Relaxed structures: MgLu

In MgLu, a fraction x of the Lu atoms was replaced by Sc. Every composition used one cell of 6 atoms with 3 of these sites, and the atoms and the lattice relaxed.

MgLu (R-3m), relaxed in PBEsol (VASP):
{"group": "R-3m", "cell": {"a": 5.196, "c": 6.382}, "sites": [["Lu", "3b", 0, 0, 0.5], ["Mg", "3a", 0, 0, 0]]}

MgLu (R-3m), relaxed in LDA (GPAW):
{"group": "R-3m", "cell": {"a": 5.111, "c": 6.266}, "sites": [["Lu", "3b", 0, 0, 0.5], ["Mg", "3a", 0, 0, 0]]}

Mg3Lu2Sc (P-3m1), relaxed in LDA (GPAW):
{"group": "P-3m1", "cell": {"a": 5.064, "c": 6.209}, "sites": [["Lu", "2d", "1/3", "2/3", 0.6663], ["Mg", "1b", 0, 0, 0.5], ["Mg", "2d", "1/3", "2/3", 0.1616], ["Sc", "1a", 0, 0, 0]]}

Mg3LuSc2 (P-3m1), relaxed in LDA (GPAW):
{"group": "P-3m1", "cell": {"a": 5.015, "c": 6.149}, "sites": [["Lu", "1b", 0, 0, 0.5], ["Mg", "1a", 0, 0, 0], ["Mg", "2d", "1/3", "2/3", 0.6724], ["Sc", "2d", "1/3", "2/3", 0.1666]]}

MgSc (R-3m), relaxed in PBEsol (VASP):
{"group": "R-3m", "cell": {"a": 5.035, "c": 6.18}, "sites": [["Mg", "3a", 0, 0, 0], ["Sc", "3b", 0, 0, 0.5]]}

MgSc (R-3m), relaxed in LDA (GPAW):
{"group": "R-3m", "cell": {"a": 4.966, "c": 6.085}, "sites": [["Mg", "3a", 0, 0, 0], ["Sc", "3b", 0, 0, 0.5]]}

MgSc (R-3m), relaxed in rev-vdW-DF2 (CP2K):
{"group": "R-3m", "cell": {"a": 5.086, "c": 6.235}, "sites": [["Mg", "3a", 0, 0, 0], ["Sc", "3b", 0, 0, 0.5]]}
